Y2Ga (I4/mmm)

The starting structure is a calculated one from the Alexandria database (agm002213769).

r2SCAN: meta-GGA DFT (our DFT code), gave the structure
HSE06: hybrid DFT (our DFT code), relaxed for itself

Computing times, on virtual CPUs of a shared AMD EPYC server
Method | k-points | One run
r2SCAN (our DFT code) | 10×10×10 | 25 s on 1 CPU
SCAN (GPAW) | 10×10×10 | not given
HSE06 (our DFT code) | 8×8×8 | 27 s on 4 CPUs
One run is the wall time to compute the 3-atom cell from scratch, at fixed geometry with those k-points, plus any analysis of its bands, orbitals and charges, which differs between methods.

The plasma energy is the unscreened one, from the bands' slopes on the Fermi surface, which was sampled on a fine grid of its own, and not on the k-mesh. It is not the plasmon's energy, which is shifted by transitions between bands. Among metals that have been measured, Drude fits to optical data mostly come within 10% of such values for simple and noble metals. They are up to about 40% lower for transition metals and their compounds, and lower still for strongly correlated ones. The mean over directions is a root mean square, and can be far from the value in any one direction: here the values in the basal plane and along c differ by a factor of up to 1.7. The product ρλ of resistivity and mean free path follows from the Fermi surface alone, which was sampled on a fine grid of its own, and not on the k-mesh. It assumes one mean free path λ for all electrons, and gives neither ρ nor λ by itself. The smaller it is, the less resistivity a thin film's or wire's surfaces add. As a guide to real films it is rough: among metals that have been measured, fits to resistivity against thickness match it for some, and are larger for most, at times tenfold. The mean over directions is a harmonic one, and can be far from the value in any one direction: here the values in the basal plane and along c differ by a factor of up to 2.4. HSE06 tends to make a metal's bands too wide and its moments too large, so a GGA is often nearer to measurement.

The crystal is tetragonal (I4/mmm). Its primitive cell in JSON:
{"lattice_angstrom": [[0.0, -3.4624, 0.0], [-3.4624, 0.0, 0.0], [1.7312, -1.7312, -6.6426]], "species": ["Ga", "Y", "Y"], "fractional": [[0.0, 0.0, 0.0], [0.3575, 0.6425, 0.285], [0.6425, 0.3575, 0.715]]}

Formation energy (eV/atom): r2SCAN gives −0.452, HSE06 gives −0.454
Volume per atom (Å³): r2SCAN gives 26.54, HSE06 gives 26.70
Drude plasma energy (mean over directions), in eV: r2SCAN gives 3.35
Resistivity times mean free path, ρλ (mean over directions), in 10⁻¹⁶ Ω m²: r2SCAN gives 18.9

It has no band gap in r2SCAN, and the states at the Fermi level are mainly Y d. It has none in HSE06 either. LDA in the program Quantum ESPRESSO disagrees on the volume per atom, giving 24.45 Å³.

At 0 K, PBEsol in the program VASP finds no imaginary vibration at the zone centre.